Relaxed structures: Al5N4As

One point defect at a time was put into Al5N4As: N vacancy (site 1 of 2); Al vacancy (next to 3 N); Al vacancy (next to 4 N). The perfect cell has 30 atoms. Its lattice was held, and the atoms relaxed.

Al5N4As (Cm), relaxed in r2SCAN:
{"group": "Cm", "cell": {"a": 5.538, "b": 16.783, "c": 3.195, "beta": 125.23}, "sites": [["Al", "2a", 0.1366, 0.5, 0.1373], ["Al", "4b", 0.471, 0.3783, 0.9709], ["Al", "4b", 0.4797, 0.2014, 0.9795], ["As", "2a", 0.2395, 0, 0.2401], ["N", "4b", 0.2398, 0.2072, 0.2396], ["N", "4b", 0.2465, 0.3863, 0.2463]]}

Al5N4As (Cm), relaxed in PBEsol:
{"group": "Cm", "cell": {"a": 5.534, "b": 16.832, "c": 3.192, "beta": 125.23}, "sites": [["Al", "2a", 0.3541, 0, 0.8539], ["Al", "4b", 0.0216, 0.2985, 0.0216], ["Al", "4b", 0.03, 0.1222, 0.03], ["As", "2a", 0.2617, 0.5, 0.7615], ["N", "4b", 0.2551, 0.1139, 0.7551], ["N", "4b", 0.2605, 0.2925, 0.7606]]}

A neutral N vacancy (site 1 of 2) in Al5N4As (Cm), 30-atom cell, relaxed in r2SCAN:
29
Lattice="-3.1947 0 -4.5242 -6.3893 0 4.5242 1.5973 8.3916 2.2621" pbc="T T T"
Al -1.775 0.139 -1.509
As -1.693 8.313 -1.493
N -4.735 4.937 -1.206
N -1.556 4.927 -1.155
N -4.775 1.882 -1.122
N -1.645 2.015 -1.146
Al -6.399 1.994 -0.128
Al -3.204 2.045 -0.075
Al -6.352 4.995 -0.128
Al -3.16 5.029 -0.08
Al -2.965 8.372 0.606
N -0.001 3.424 1.088
N -6.376 3.461 1.064
N -3.182 3.498 1.106
N -6.364 6.443 1.082
N -3.179 6.5 1.135
As -3.195 0.011 1.251
Al -7.995 6.219 2.009
Al -4.788 6.355 2.13
Al -1.558 6.451 2.125
Al -7.985 3.405 2.155
Al -4.783 3.382 2.161
Al -1.581 3.379 2.187
N -4.767 4.905 3.329
N -4.8 1.924 3.37
As -4.956 8.351 3.443
Al -6.411 2.073 4.335
Al -6.337 4.974 4.466
Al -3.278 8.376 5.213

A neutral N vacancy (site 1 of 2) in Al5N4As (Cm), 30-atom cell, relaxed in PBEsol:
29
Lattice="-3.192 0 -4.5203 -6.384 0 4.5203 1.596 8.4162 2.2602" pbc="T T T"
Al -1.751 0.126 -1.461
As -1.654 8.34 -1.444
N -4.738 4.941 -1.204
N -1.565 4.941 -1.164
N -4.772 1.889 -1.129
N -1.636 2.019 -1.146
Al -6.393 2.005 -0.131
Al -3.2 2.062 -0.08
Al -6.354 5.01 -0.132
Al -3.163 5.044 -0.087
Al -2.992 8.4 0.636
N -0.001 3.446 1.086
N -6.372 3.476 1.061
N -3.181 3.514 1.104
N -6.369 6.465 1.073
N -3.175 6.516 1.127
As -3.19 0 1.219
Al -8.008 6.25 2.003
Al -7.975 3.416 2.149
Al -4.789 6.372 2.124
Al -1.544 6.438 2.11
Al -4.783 3.395 2.156
Al -1.582 3.386 2.18
N -4.772 4.92 3.327
N -4.793 1.929 3.358
As -4.945 8.377 3.437
Al -6.399 2.081 4.335
Al -6.348 4.995 4.452
Al -3.259 8.402 5.227

A neutral Al vacancy (next to 3 N) in Al5N4As (Cm), 30-atom cell, relaxed in r2SCAN:
29
Lattice="-3.1947 0 -4.5242 -6.3893 0 4.5242 1.5973 8.3916 2.2621" pbc="T T T"
As -2.917 0.034 -3.469
N -1.577 4.911 -1.155
N -4.785 1.859 -1.119
N -1.566 1.896 -1.099
N -4.794 4.92 -1.139
Al -6.43 2.005 -0.153
Al -3.191 2.1 -0.098
Al -6.429 5.042 -0.096
Al -3.203 5.1 -0.034
Al -3.172 8.366 0.613
Al 0.052 8.382 0.805
N -6.61 6.598 0.925
N -2.996 6.606 1.007
As -3.144 0.035 1.069
N -6.393 3.422 1.087
N -3.184 3.523 1.105
N -0.011 3.479 1.153
N 0.011 6.515 1.203
Al -7.953 6.316 2.139
Al -7.969 3.391 2.19
Al -1.607 3.399 2.211
Al -4.801 3.47 2.171
Al -1.616 6.342 2.159
As -5.131 8.04 3.092
N -4.809 1.864 3.293
N -4.822 4.75 3.498
Al -6.334 2.136 4.381
Al -6.362 5.047 4.459
Al -3.265 8.374 4.992

A neutral Al vacancy (next to 3 N) in Al5N4As (Cm), 30-atom cell, relaxed in PBEsol:
29
Lattice="-3.192 0 -4.5203 -6.384 0 4.5203 1.596 8.4162 2.2602" pbc="T T T"
As -2.94 0.04 -3.469
N -4.781 1.874 -1.117
N -1.564 1.906 -1.115
N -4.787 4.934 -1.132
N -1.581 4.926 -1.15
Al -6.425 1.988 -0.14
Al -3.183 2.116 -0.103
Al -6.416 5.051 -0.088
Al -3.202 5.117 -0.032
Al -3.179 8.399 0.654
Al 0.069 8.411 0.783
N -6.585 6.624 0.939
N -3.018 6.625 1.026
As -3.133 0.04 1.063
N -6.385 3.429 1.088
N -3.179 3.541 1.106
N -0.015 3.502 1.152
N 0.008 6.538 1.193
Al -7.952 6.339 2.143
Al -7.964 3.406 2.183
Al -1.607 3.411 2.213
Al -4.791 3.483 2.172
Al -1.614 6.36 2.162
As -5.109 7.943 3.023
N -4.803 1.88 3.29
N -4.813 4.779 3.493
Al -6.331 2.153 4.375
Al -6.36 5.068 4.453
Al -3.271 8.414 4.995

A neutral Al vacancy (next to 4 N) in Al5N4As (Cm), 30-atom cell, relaxed in r2SCAN:
29
Lattice="-3.1947 0 -4.5242 -6.3893 0 4.5242 1.5973 8.3916 2.2621" pbc="T T T"
As -3.04 0.029 -3.478
N -3.193 3.219 -3.211
Al -1.498 0.098 -1.633
N -1.782 4.862 -1.301
N -4.846 1.824 -1.2
N -4.814 4.904 -1.213
N -1.552 1.881 -1.092
Al -3.219 2.056 -0.2
Al -3.204 5.001 -0.17
Al -6.374 2.095 -0.13
Al -6.388 5.004 -0.112
Al -3.262 8.381 0.416
N -3.197 3.45 1.015
N -3.218 6.548 1.004
N -6.358 3.466 1.104
N -6.378 6.487 1.159
N -0.008 6.869 1.401
Al -1.623 3.367 2.142
Al -8.019 6.245 2.112
Al -4.767 6.251 2.139
Al -1.619 6.318 2.062
Al -7.978 3.374 2.19
Al -4.746 3.399 2.163
N -4.577 4.858 3.243
As -1.978 8.376 3.327
N -4.773 1.901 3.411
As -4.567 8.38 3.353
Al -6.366 2.222 4.378
Al -3.262 8.386 5.49

A neutral Al vacancy (next to 4 N) in Al5N4As (Cm), 30-atom cell, relaxed in PBEsol:
29
Lattice="-3.192 0 -4.5203 -6.384 0 4.5203 1.596 8.4162 2.2602" pbc="T T T"
As -3.028 0.038 -3.479
N -3.189 3.242 -3.204
Al -1.491 0.101 -1.603
N -1.755 4.869 -1.278
N -4.846 1.83 -1.206
N -4.814 4.911 -1.212
N -1.548 1.893 -1.093
Al -3.218 2.066 -0.209
Al -3.202 5.013 -0.173
Al -6.374 2.105 -0.134
Al -6.386 5.019 -0.114
Al -3.261 8.404 0.433
N -3.198 3.464 1.012
N -3.217 6.562 1
N -6.355 3.482 1.101
N -6.373 6.505 1.147
N 0 6.883 1.413
Al -1.629 3.374 2.137
Al -7.998 6.256 2.121
Al -4.766 6.264 2.136
Al -1.62 6.324 2.057
Al -7.965 3.386 2.189
Al -4.745 3.406 2.153
N -4.593 4.864 3.248
As -4.582 8.404 3.344
As -1.973 8.396 3.311
N -4.772 1.908 3.393
Al -6.357 2.251 4.368
Al -3.251 8.411 5.488
